Relaxed structures: Ti2Te3

Films of Ti2Te3 were cut with (001) or (100) faces. Each has the bulk's composition, and bare surfaces. The in-plane lattice was held at the bulk's, and all atoms relaxed.

The (001) surface of Ti2Te3 (C2/m), 17.3 Å film, relaxed in r2SCAN:
20
Lattice="3.953 0 0 -1.9765 7.2286 0 0 0 28.0108" pbc="T T F"
Te 0 6.551 6.156
Te 0 2.71 6.635
Ti 1.976 4.617 6.745
Ti 0 0.052 8.057
Te 1.976 4.831 9.366
Te 1.976 1.196 9.732
Ti 0 6.001 10.932
Te 0 3.305 12.544
Ti 1.976 1.309 12.612
Te 1.976 6.656 12.667
Te 1.976 4.926 15.344
Ti 0 3.044 15.399
Te 1.976 1.048 15.467
Ti 0 5.581 17.079
Te 0 3.157 18.278
Te 1.976 6.751 18.644
Ti 1.976 4.301 19.954
Ti 1.976 6.965 21.266
Te 1.976 1.643 21.376
Te 0 5.03 21.855

The (001) surface of Ti2Te3 (C2/m), 17.3 Å film, relaxed in PBEsol:
20
Lattice="3.7467 0 0 -1.8734 7.1919 0 0 0 28.0108" pbc="T T F"
Te 0 6.421 6.315
Ti 1.873 4.43 6.811
Te 0 2.477 6.869
Ti 1.873 7.098 8.314
Te 1.873 4.582 9.421
Te 1.873 1.146 9.926
Ti 0 5.837 10.931
Te 0 3.353 12.476
Te 1.873 6.616 12.724
Ti 1.873 1.376 12.8
Ti 0 2.955 15.211
Te 1.873 4.907 15.287
Te 1.873 0.978 15.535
Ti 0 5.685 17.08
Te 0 3.185 18.085
Te 1.873 6.941 18.59
Ti 1.873 4.425 19.697
Te 1.873 1.854 21.142
Ti 1.873 7.093 21.199
Te 0 5.102 21.696
